Relaxed structures: H4CoO2BrCl

In H4CoO2BrCl, the spins of the Co atoms were started parallel, alternating in sign from one plane of Co to the next, or absent. Indices refer to the conventional cell of the ordered crystal (Cm). The atoms, the lattice and the sizes of the moments relaxed in each state.

H4CoO2BrCl (Cm), spins ferromagnetic, relaxed in PBE (VASP) (doubtful):
{"group": "Cm", "cell": {"a": 9.08, "b": 8.443, "c": 3.694, "beta": 113.53}, "sites": [["Br", "2a", 0.2161, 0, 0.7118], ["Cl", "2a", 0.2875, 0.5, 0.2913], ["Co", "2a", 0.4935, 0.5, 0.9936], ["H", "4b", 0.0971, 0.3043, 0.0987], ["H", "4b", 0.4047, 0.1918, 0.9029], ["O", "4b", 0.4997, 0.2622, 0]]}

H4CoO2BrCl (Cm), spins ferromagnetic, relaxed in TPSS (VASP):
{"group": "Cm", "cell": {"a": 9.081, "b": 8.479, "c": 3.678, "beta": 113.25}, "sites": [["Br", "2a", 0.2159, 0, 0.7097], ["Cl", "2a", 0.288, 0.5, 0.2933], ["Co", "2a", 0.4929, 0.5, 0.9927], ["H", "4b", 0.0966, 0.3033, 0.0999], ["H", "4b", 0.4054, 0.1922, 0.9021], ["O", "4b", 0.4996, 0.2624, 0.0001]]}

H4CoO2BrCl (Cm), spins alternating (001) planes, relaxed in PBE (VASP):
{"group": "Cm", "cell": {"a": 9.048, "b": 8.438, "c": 7.398, "beta": 113.15}, "sites": [["Br", "2a", 0.2164, 0, 0.8534], ["Br", "2a", 0.2164, 0, 0.3536], ["Cl", "2a", 0.2874, 0.5, 0.648], ["Cl", "2a", 0.2874, 0.5, 0.1479], ["Co", "2a", 0.4933, 0.5, 0.4968], ["Co", "2a", 0.4935, 0.5, 0.9968], ["H", "4b", 0.097, 0.3043, 0.5505], ["H", "4b", 0.0971, 0.3043, 0.0503], ["H", "4b", 0.4046, 0.1917, 0.4501], ["H", "4b", 0.4048, 0.1917, 0.9505], ["O", "4b", 0.4996, 0.2622, 0.5001], ["O", "4b", 0.4998, 0.2622, 0.0003]]}

H4CoO2BrCl (started in Cm), spins alternating (010) planes, relaxed in PBE (VASP):
{"group": "Pm", "cell": {"a": 3.693, "b": 8.433, "c": 8.323, "beta": 90.38}, "sites": [["Br", "1a", 0.5059, 0, 0.2162], ["Br", "1b", 0.0007, 0.5, 0.7161], ["Cl", "1a", 0.4994, 0, 0.7874], ["Cl", "1b", 0.9946, 0.5, 0.2873], ["Co", "1a", 0.0024, 0, 0.9936], ["Co", "1b", 0.4973, 0.5, 0.4935], ["H", "2c", 0.0015, 0.3083, 0.9046], ["H", "2c", 0.4986, 0.1955, 0.5971], ["H", "2c", 0.5015, 0.1916, 0.4047], ["H", "2c", 0.999, 0.3045, 0.097], ["O", "2c", 0.0023, 0.2379, 0.9997], ["O", "2c", 0.497, 0.2621, 0.4997]]}

H4CoO2BrCl (started in Cm), spins alternating (110) planes, relaxed in PBE (VASP):
18
Lattice="3.6589 0.1554 -0.2936 -1.2591 5.8067 0.2066 -0.3162 -0.1307 11.8343" pbc="T T T"
Br 1.882 1.321 1.149
H 2.288 3.573 1.14
O 2.608 4.493 1.309
H 2.406 4.699 2.253
H 1.664 1.307 3.415
O 1.464 1.476 4.37
H 1.787 2.385 4.574
Cl 2.188 4.682 4.562
Co 0.406 5.782 5.937
Br -0.114 1.179 7.212
H 0.291 3.432 7.204
O 0.613 4.351 7.371
H 0.418 4.556 8.316
H -0.32 1.164 9.48
O -0.516 1.332 10.435
H -0.193 2.24 10.639
Cl 0.208 4.537 10.627
Co 2.086 5.792 11.708

H4CoO2BrCl (started in Cm), spins alternating (110) planes, relaxed in LDA+U (SIESTA):
18
Lattice="3.494 0.2659 -0.4023 -1.0087 5.4543 0.3235 -0.7085 0.0363 11.2855" pbc="T T T"
Br 1.812 1.372 1.09
H 2.406 3.385 1.09
O -0.73 4.049 1.671
H 2.501 4.53 2.219
H 1.368 1.381 3.137
O 1.114 1.562 4.1
H 1.484 2.476 4.312
Cl 2.066 4.509 4.283
Co 0.369 5.559 5.716
Br -0.315 1.256 6.929
H 0.279 3.27 6.93
O 0.641 4.198 7.106
H 0.391 4.413 8.061
H -0.728 1.269 8.982
O 2.53 1.715 9.548
Cl -0.011 4.396 10.13
H -0.59 2.363 10.159
Co -1.706 5.446 11.564

H4CoO2BrCl (Cm), no spin, relaxed in PBE (VASP) (doubtful):
{"group": "Cm", "cell": {"a": 7.824, "b": 8.386, "c": 3.598, "beta": 101.75}, "sites": [["Br", "2a", 0.284, 0.5, 0.3937], ["Cl", "2a", 0.2184, 0, 0.5867], ["Co", "2a", 0.0071, 0, 0.9902], ["H", "4b", 0.0815, 0.2942, 0.1776], ["H", "4b", 0.4024, 0.2057, 0.8734], ["O", "4b", 0.0114, 0.2344, 0.9636]]}

H4CoO2BrCl (Cm), no spin, relaxed in TPSS (VASP):
{"group": "Cm", "cell": {"a": 7.84, "b": 8.369, "c": 3.587, "beta": 101.39}, "sites": [["Br", "2a", 0.2837, 0.5, 0.3947], ["Cl", "2a", 0.2182, 0, 0.5859], ["Co", "2a", 0.0078, 0, 0.9902], ["H", "4b", 0.0807, 0.2938, 0.1771], ["H", "4b", 0.4028, 0.2069, 0.8743], ["O", "4b", 0.0116, 0.234, 0.9632]]}

H4CoO2BrCl (Cm), no spin, relaxed in LDA+U (SIESTA) (doubtful: it relaxed to a cell whose proportions differ from the given one's by over 8%):
{"group": "Cm", "cell": {"a": 6.831, "b": 8.15, "c": 3.474, "beta": 96.67}, "sites": [["Br", "2a", 0.2547, 0.5, 0.438], ["Cl", "2a", 0.2478, 0, 0.555], ["Co", "2a", 0.0082, 0, 0.9952], ["H", "4b", 0.0831, 0.2994, 0.1887], ["H", "4b", 0.4001, 0.2015, 0.8422], ["O", "4b", 0.0115, 0.2308, 0.975]]}
